Relaxed structures: ScInN2

In ScInN2, every Sc atom was replaced by Al or Y. Each began in the structure of ScInN2, and the atoms and the lattice relaxed within its symmetry.

AlInN2 (R-3m), relaxed in PBE (ABINIT):
{"group": "R-3m", "cell": {"a": 3.103, "c": 15.428}, "sites": [["Al", "3a", 0, 0, 0], ["In", "3b", 0, 0, 0.5], ["N", "6c", 0, 0, 0.2616]]}

YInN2 (R-3m), held on the lattice of ScInN2, relaxed in PBE (ABINIT):
{"group": "R-3m", "cell": {"a": 3.283, "c": 15.752}, "sites": [["In", "3b", 0, 0, 0.5], ["N", "6c", 0, 0, 0.2491], ["Y", "3a", 0, 0, 0]]}
